Computed properties of Cd2HgZn2Se4S (Cm)

Cd2HgZn2Se4S was modelled from Cd2HgZn2S5 (Cm; itself made from CdS by substitution) by replacing 80% of the S by Se in an ordered pattern.

Method
PBE: plane-wave DFT (VASP), gave the structure
PET-OMAD-S: machine-learned potential, relaxed for itself

Computing times, on virtual CPUs of a shared server
Method | k-points | One run
PBE (VASP) | 7×7×7 | 3.1 min on 6 CPUs
PET-OMAD-S | n/a | 1.5 s on 1 CPU
One run is the wall time to compute the 10-atom cell from scratch, at fixed geometry with those k-points, plus any analysis of its bands, orbitals and charges, which differs between methods.

Spin-orbit coupling is left out of the properties listed below, though the crystal holds Hg. The formation energy's elemental references include the S8 molecule.

Structure
The crystal is monoclinic (Cm). Its primitive cell in extended XYZ format, in Å:
10
Lattice="-4.1959 0 0 2.0979 -3.3872 6.0906 2.0979 6.9956 6.0843" pbc="T T T"
S 2.098 2.896 10.952
Se 0 2.776 7.534
Se -2.098 2.64 3.772
Se -2.098 -0.974 6.006
Se 0 -0.966 2.178
Zn 0 3.544 12.018
Zn 2.098 3.554 8.668
Cd 0 3.699 5.01
Cd -2.098 -0.014 3.518
Hg 0 0.095 7.308

Hg has 4 Se at 2.69 Å.

Properties
Property | PBE | PET-OMAD-S
Band gap (eV) | 0.33 | n/a
Formation energy (eV/atom) | −0.561 | −0.540
Volume per atom (Å³) | 26.52 | 25.02
Bulk modulus (GPa) | n/a | 57
Harmonic-mean electron mass (m_e) | 0.047 | n/a
Harmonic-mean hole mass (m_e) | 0.11 | n/a

In PBE the gap is direct; the valence edge is mainly Se p; the conduction edge is mainly Se s, Zn s and Cd s.

Stability
At 0 K, PET-OMAD-S finds no imaginary vibration in a supercell of 80 atoms.